Relaxed structures: CoO2

In CoO2, every Co atom was replaced by Rh or Ir. Each began in the structure of CoO2, and the atoms and the lattice relaxed within its symmetry.

CoO2 (R-3m), spin-polarized, relaxed in r2SCAN+D3(BJ) (VASP):
{"group": "R-3m", "cell": {"a": 2.781, "c": 13.109}, "sites": [["Co", "3a", 0, 0, 0], ["O", "6c", 0, 0, 0.2623]]}

CoO2 (R-3m), spin-polarized, relaxed in rev-vdW-DF2 (VASP):
{"group": "R-3m", "cell": {"a": 2.805, "c": 13.009}, "sites": [["Co", "3a", 0, 0, 0], ["O", "6c", 0, 0, 0.2619]]}

RhO2 (R-3m), relaxed in r2SCAN+D3(BJ) (VASP):
{"group": "R-3m", "cell": {"a": 3.053, "c": 12.739}, "sites": [["O", "6c", 0, 0, 0.2608], ["Rh", "3a", 0, 0, 0]]}

RhO2 (R-3m), relaxed in rev-vdW-DF2 (VASP):
{"group": "R-3m", "cell": {"a": 3.071, "c": 12.851}, "sites": [["O", "6c", 0, 0, 0.2614], ["Rh", "3a", 0, 0, 0]]}

IrO2 (R-3m), relaxed in r2SCAN+D3(BJ) (VASP):
{"group": "R-3m", "cell": {"a": 3.137, "c": 12.476}, "sites": [["Ir", "3a", 0, 0, 0], ["O", "6c", 0, 0, 0.262]]}

IrO2 (R-3m), relaxed in rev-vdW-DF2 (VASP):
{"group": "R-3m", "cell": {"a": 3.156, "c": 12.508}, "sites": [["Ir", "3a", 0, 0, 0], ["O", "6c", 0, 0, 0.2622]]}

RhO2 (R-3m), held on the lattice of CoO2, spin-polarized, relaxed in r2SCAN+D3(BJ) (VASP):
{"group": "R-3m", "cell": {"a": 2.781, "c": 13.124}, "sites": [["O", "6c", 0, 0, 0.2476], ["Rh", "3a", 0, 0, 0]]}

RhO2 (R-3m), held on the lattice of CoO2, spin-polarized, relaxed in rev-vdW-DF2 (VASP):
{"group": "R-3m", "cell": {"a": 2.805, "c": 13.009}, "sites": [["O", "6c", 0, 0, 0.247], ["Rh", "3a", 0, 0, 0]]}
